Crystal record: BaSr3N2Br2 (Pm)

This crystal was built from Sr2NBr (R-3m) by replacing 25% of the Sr by Ba in an ordered pattern.

Method
PBEsol: plane-wave DFT (VASP), gave the structure
PET-OMAD-S: machine-learned potential, relaxed for itself

Computing times, on virtual CPUs of a shared Intel Xeon server
Method | k-points | One run
PBEsol (VASP) | 7×4×4 | 5.3 min on 1 CPU
PET-OMAD-S | n/a | under 1 s on 1 CPU
One run is the wall time to compute the 8-atom cell from scratch, at fixed geometry with those k-points, plus any analysis of its bands, orbitals and charges, which differs between methods.

The formation energy's elemental references include the Br2 molecule. The thermal expansion is from quasi-harmonic theory to first order, for the perfect crystal. Against 85 measured crystals, PBEsol's mean coefficient was typically 8% off in insulators and 12% in metals, mostly too low, and one time in ten a quarter off or more. The phonons were computed in supercells, with k-meshes of their own. The learned potential's expansion is only a rough guide: typically 10% off PBEsol's, and at times a third or more.

Structure
Monoclinic, Pm (No. 6), with a = 6.830 Å, b = 3.933 Å, c = 7.780 Å, β = 107.0°
N 1b (0.994, 1/2, 0.495), 1a (0.502, 0, 0.495)
Br 1a (0.992, 0, 0.005), 1b (0.513, 1/2, 0.016)
Ba 1a (0.229, 0, 0.688)
Sr 1b (0.725, 1/2, 0.674), 1a (0.772, 0, 0.315), 1b (0.272, 1/2, 0.313)

Properties
Band gap (eV): PBEsol gives 1.52
Formation energy (eV/atom): PBEsol gives −1.406, PET-OMAD-S gives −1.390
Volume per atom (Å³): PBEsol gives 24.98, PET-OMAD-S gives 24.95
Mean linear thermal expansion coefficient at 300 K (10⁻⁶/K): PBEsol gives 16.5, PET-OMAD-S gives 19.7

In PBEsol the gap is direct in this ordered cell; the valence edge is mainly N p; the conduction edge is mainly Sr d. Local-orbital LDA in the program SIESTA disagrees on the formation energy, giving −1.826 eV/atom. GLLB-SC in the program GPAW has no result, as it didn't converge within the allowed steps.

Stability
At 0 K, PBEsol finds no imaginary vibration at the zone centre. Its PBEsol energy of mixing from Sr2NBr and Ba2NBr in the R-3m structure is +9 meV/atom.